Relaxed structures: Mg3SSe2

Films of Mg3SSe2 with (11-20) faces were cut to different thicknesses. Each has the bulk's composition, and bare surfaces. Indices refer to the conventional cell of the ordered crystal (P3m1). On the cubic axes of the simpler crystal in which S and Se aren't told apart, (11-20) is of the type {110}. The in-plane lattice was held at the bulk's, and all atoms relaxed.

Mg3SSe2 (P3m1), relaxed in r2SCAN (VASP):
{"group": "P3m1", "cell": {"a": 4.13, "c": 10.13}, "sites": [["Mg", "1a", 0, 0, 0.9904], ["Mg", "1b", "1/3", "2/3", 0.6758], ["Mg", "1c", "2/3", "1/3", 0.3332], ["S", "1a", 0, 0, 0.7488], ["Se", "1b", "1/3", "2/3", 0.4222], ["Se", "1c", "2/3", "1/3", 0.0796]]}

The (11-20) surface of Mg3SSe2 (P3m1), 4.1 Å film, relaxed in r2SCAN (VASP):
12
Lattice="10.13 0 0 0 7.1528 0 0 0 15.0632" pbc="T T F"
Se 5.844 1.344 6.186
Se 8.854 5.136 6.516
S 2.374 3.45 6.682
Mg 3.585 1.488 7.148
Mg 0.163 3.272 7.395
Mg 7.037 3.192 7.481
Mg 7.037 6.768 7.583
Mg 0.163 6.848 7.669
Mg 3.585 5.065 7.915
S 2.374 7.027 8.381
Se 8.854 1.559 8.547
Se 5.844 4.92 8.877

The (11-20) surface of Mg3SSe2 (P3m1), 4.1 Å film, relaxed in PBEsol (GPAW):
12
Lattice="10.1275 0 0 0 7.1483 0 0 0 15.0632" pbc="T T F"
Se 5.843 1.335 6.169
Se 8.845 5.116 6.498
S 2.372 3.469 6.653
Mg 3.59 1.51 7.166
Mg 0.167 3.256 7.41
Mg 7.034 3.185 7.475
Mg 7.034 6.759 7.588
Mg 0.167 6.83 7.653
Mg 3.59 5.084 7.897
S 2.372 7.043 8.41
Se 8.845 1.542 8.566
Se 5.843 4.909 8.894

The (11-20) surface of Mg3SSe2 (P3m1), 6.2 Å film, relaxed in r2SCAN (VASP):
18
Lattice="10.13 0 0 0 7.1528 0 0 0 17.1264" pbc="T T F"
Se 5.842 1.19 6.34
Se 9.334 5.959 6.336
S 2.491 3.497 6.531
Mg 0.161 3.716 6.801
Mg 6.891 6.136 6.785
Mg 3.414 1.344 6.864
Mg 6.615 2.234 8.563
Se 9.199 2.252 8.563
Mg 3.224 4.65 8.563
Se 5.815 4.682 8.563
S 2.464 7.03 8.563
Mg 10.12 6.996 8.563
Mg 3.414 1.344 10.262
Mg 0.161 3.716 10.326
Mg 6.891 6.136 10.342
S 2.491 3.497 10.596
Se 5.842 1.19 10.786
Se 9.334 5.959 10.79

The (11-20) surface of Mg3SSe2 (P3m1), 6.2 Å film, relaxed in PBEsol (GPAW):
18
Lattice="10.1275 0 0 0 7.1483 0 0 0 17.1264" pbc="T T F"
Se 5.848 1.202 6.32
Se 9.341 5.968 6.317
S 2.495 3.501 6.515
Mg 0.159 3.715 6.813
Mg 6.894 6.138 6.799
Mg 3.416 1.342 6.874
Mg 6.599 2.217 8.563
Se 9.186 2.239 8.563
Mg 3.212 4.635 8.563
Se 5.806 4.671 8.563
S 2.459 7.015 8.563
Mg 10.11 6.975 8.563
Mg 3.416 1.342 10.252
Mg 0.159 3.715 10.314
Mg 6.894 6.138 10.328
S 2.495 3.501 10.612
Se 5.848 1.202 10.806
Se 9.341 5.968 10.809

The (11-20) surface of Mg3SSe2 (P3m1), 8.3 Å film, relaxed in r2SCAN (VASP):
24
Lattice="10.13 0 0 0 7.1528 0 0 0 19.1897" pbc="T T F"
Se 5.852 1.193 6.289
Se 9.322 5.952 6.279
S 2.496 3.502 6.542
Mg 0.181 3.758 6.888
Mg 6.914 6.181 6.886
Mg 3.472 1.391 6.995
Mg 6.68 2.3 8.414
Mg 0.024 7.044 8.419
Mg 3.238 4.699 8.492
Se 9.244 2.282 8.628
Se 5.815 4.707 8.617
S 2.478 7.061 8.629
Se 5.815 1.131 10.573
S 2.478 3.484 10.561
Se 9.244 5.858 10.562
Mg 3.238 1.123 10.697
Mg 0.024 3.468 10.771
Mg 6.68 5.876 10.776
Mg 3.472 4.968 12.194
Mg 0.181 0.181 12.301
Mg 6.914 2.604 12.304
S 2.496 7.078 12.648
Se 9.322 2.376 12.91
Se 5.852 4.769 12.901

The (11-20) surface of Mg3SSe2 (P3m1), 8.3 Å film, relaxed in PBEsol (GPAW):
24
Lattice="10.1275 0 0 0 7.1483 0 0 0 19.1897" pbc="T T F"
Se 5.857 1.2 6.263
Se 9.323 5.954 6.256
S 2.497 3.502 6.523
Mg 0.18 3.761 6.919
Mg 6.921 6.189 6.926
Mg 3.483 1.399 7.025
Mg 6.674 2.294 8.399
Mg 0.025 7.033 8.402
Mg 3.228 4.69 8.484
Se 5.804 4.697 8.637
S 2.475 7.049 8.641
Se 9.235 2.27 8.65
S 2.475 3.475 10.549
Se 9.235 5.844 10.539
Se 5.804 1.123 10.552
Mg 3.228 1.116 10.705
Mg 0.025 3.459 10.787
Mg 6.674 5.868 10.791
Mg 3.483 4.973 12.165
Mg 0.18 0.187 12.271
Mg 6.921 2.615 12.263
S 2.497 7.077 12.667
Se 9.323 2.38 12.934
Se 5.857 4.774 12.926
